Crystal record: Ca2ZrTiO6 (Pmm2)

Ca2ZrTiO6 was modelled from Pb2ZrTiO6 (Pmm2; itself made from PbTiO3 by substitution) by replacing Pb by Ca.

We optimised the atoms and lattice with plane-wave PBEsol in VASP, keeping the symmetry. We then ran r2SCAN (VASP) on the result. For comparison we relaxed it with the machine-learned potential SevenNet-l3i5.

Computing times, on virtual CPUs of a shared server
Method | k-points | One run
PBEsol (VASP) | 7×4×6 | 3.3 min on 1 CPU
r2SCAN (VASP) | 7×4×6 | 5.8 min on 2 CPUs
SevenNet-l3i5 | n/a | under 1 s on 1 CPU
One run is the wall time to compute the 10-atom cell from scratch, at fixed geometry with those k-points, plus any analysis of its bands, orbitals and charges, which differs between methods.

A machine-learned potential finds that this structure, once disturbed, distorts and gains at least 73 meV per atom.

Band gap (eV): PBEsol gives 2.73, r2SCAN gives 3.27
Formation energy (eV/atom): PBEsol gives −3.250, SevenNet-l3i5 gives −3.111
Volume per atom (Å³): PBEsol gives 13.04, SevenNet-l3i5 gives 14.04
Harmonic-mean electron mass (m_e): PBEsol gives 0.850

In PBEsol the gap is indirect; the valence edge is mainly O p; the conduction edge is mainly Ti d.

At 0 K, SevenNet-l3i5 finds it unstable against strain.

The crystal is orthorhombic (Pmm2). Its primitive cell in POSCAR format:
Ca2ZrTiO6
1.0
3.9036 0 0
0 7.7631 0
0 0 4.3014
O Ti Zr Ca
6 1 1 2
Direct
0 0 0.448
0.5 0.7378 0.475
0.5 0 0.0169
0 0.5 0.5016
0.5 0.2622 0.475
0.5 0.5 0.9991
0.5 0.5 0.5861
0.5 0 0.5625
0 0.7371 0.1581
0 0.2629 0.1581

Ca has 4 O at 2.36 to 2.39 Å; Zr has 6 O at 1.95 to 2.35 Å; Ti has 5 O at 1.78 to 1.99 Å.